W3P2N (P-62c)

W3P2N was derived from WN (P-6m2) by replacing 66.7% of the N by P in an ordered pattern.

VASP relaxed the cell in r2SCAN, with PBE PAW potentials (N, P, W_sv), a 520 eV cutoff, Gaussian smearing of 0.1 eV. That geometry also served for RPA@r2SCAN (VASP). A copy was also relaxed with PBEsol (VASP) and the machine-learned potential SevenNet-l3i5.

Computing times, on virtual CPUs of a shared Intel Xeon server
Method | k-points | One run
r2SCAN (VASP) | 7×7×5 | not given
r2SCAN (GPAW) | 7×7×5 | 20 min on 8 CPUs
PBEsol (VASP) | 7×7×5 | not given
rSCAN (VASP) | 7×7×5 | not given
mBEEF (VASP) | 7×7×5 | not given
RPA@r2SCAN (VASP) | n/a | not given
SevenNet-l3i5 | n/a | under 1 s on 1 CPU
One run is the wall time to compute the 12-atom cell from scratch, at fixed geometry with those k-points, plus any analysis of its bands, orbitals and charges, which differs between methods. The RPA's time for a cell covers about twenty starts of its program, on the primitive cell and several k-meshes, which count as one run.

A machine-learned potential finds that this structure, once disturbed, distorts and gains at least 59 meV per atom. The formation energy's elemental references include orthorhombic P. The RPA's numerical error is about 5 meV per atom in a crystal with a clear gap and 15 in one without, or at times three times that, so it doesn't resolve smaller differences. The density of states is a broadened average over interpolated bands, and can be 20% or more from the value at the Fermi level itself.

Hexagonal, P-62c (No. 190), with a = 5.425 Å, c = 6.214 Å
P 2b (0, 0, 1/4), 2c (1/3, 2/3, 1/4)
N 2d (2/3, 1/3, 1/4)
W 6g (0, 0.6529, 0)

Property | Method and value
Formation energy (eV/atom) | r2SCAN gives −0.084, PBEsol gives −0.168, RPA@r2SCAN gives −0.036, SevenNet-l3i5 gives −0.191
Volume per atom (Å³) | r2SCAN gives 13.20, PBEsol gives 13.03, SevenNet-l3i5 gives 12.66
Bulk modulus (GPa) | SevenNet-l3i5 gives 298
Density of states within 0.4 eV of E_F (states/eV per atom) | r2SCAN gives 0.47, PBEsol gives 0.50

It has no band gap in r2SCAN, and the states at the Fermi level are mainly W d.

At 0 K, SevenNet-l3i5 finds no imaginary vibration in a supercell of 48 atoms.